Relaxed structures: GaSb

The outermost plane of Sb on both faces of a (110) film of GaSb was replaced by P, As or Bi. The film has 8 atoms in its cell. They relaxed, at the in-plane lattice that an earlier step gave it.

A (110) film of GaSb, about 9 Å thick, relaxed in PBEsol (VASP):
8
Lattice="6.1121 0 0 0 4.3219 0 0 0 19.4827" pbc="T T F"
Sb 1.489 0 6.2
Ga 2.746 2.161 7.036
Ga 0.183 0 8.529
Sb 4.75 2.161 8.735
Sb 1.694 0 10.748
Ga 3.239 2.161 10.953
Ga 5.802 0 12.447
Sb 4.545 2.161 13.283

A (110) film of GaSb, about 9 Å thick, with P for the outermost Sb, relaxed in PBEsol (VASP):
8
Lattice="6.1121 0 0 0 4.3219 0 0 0 20.0833" pbc="T T F"
P 1.559 0 6.915
Ga 2.607 2.161 7.452
Ga 0.229 0 8.858
Sb 4.774 2.161 8.961
Sb 1.718 0 11.122
Ga 3.285 2.161 11.226
Ga 5.663 0 12.631
P 4.615 2.161 13.168

A (110) film of GaSb, about 9 Å thick, with As for the outermost Sb, relaxed in PBEsol (VASP):
8
Lattice="6.1121 0 0 0 4.3219 0 0 0 20.0833" pbc="T T F"
As 1.527 0 6.761
Ga 2.65 2.161 7.407
Ga 0.221 0 8.854
Sb 4.77 2.161 8.983
Sb 1.714 0 11.1
Ga 3.277 2.161 11.23
Ga 5.706 0 12.676
As 4.583 2.161 13.322

A (110) film of GaSb, about 9 Å thick, with Bi for the outermost Sb, relaxed in PBEsol (VASP):
8
Lattice="6.1121 0 0 0 4.3219 0 0 0 20.0833" pbc="T T F"
Bi 1.466 0 6.384
Ga 2.782 2.161 7.312
Ga 0.175 0 8.815
Sb 4.745 2.161 9.057
Sb 1.689 0 11.027
Ga 3.231 2.161 11.268
Ga 5.838 0 12.772
Bi 4.522 2.161 13.699
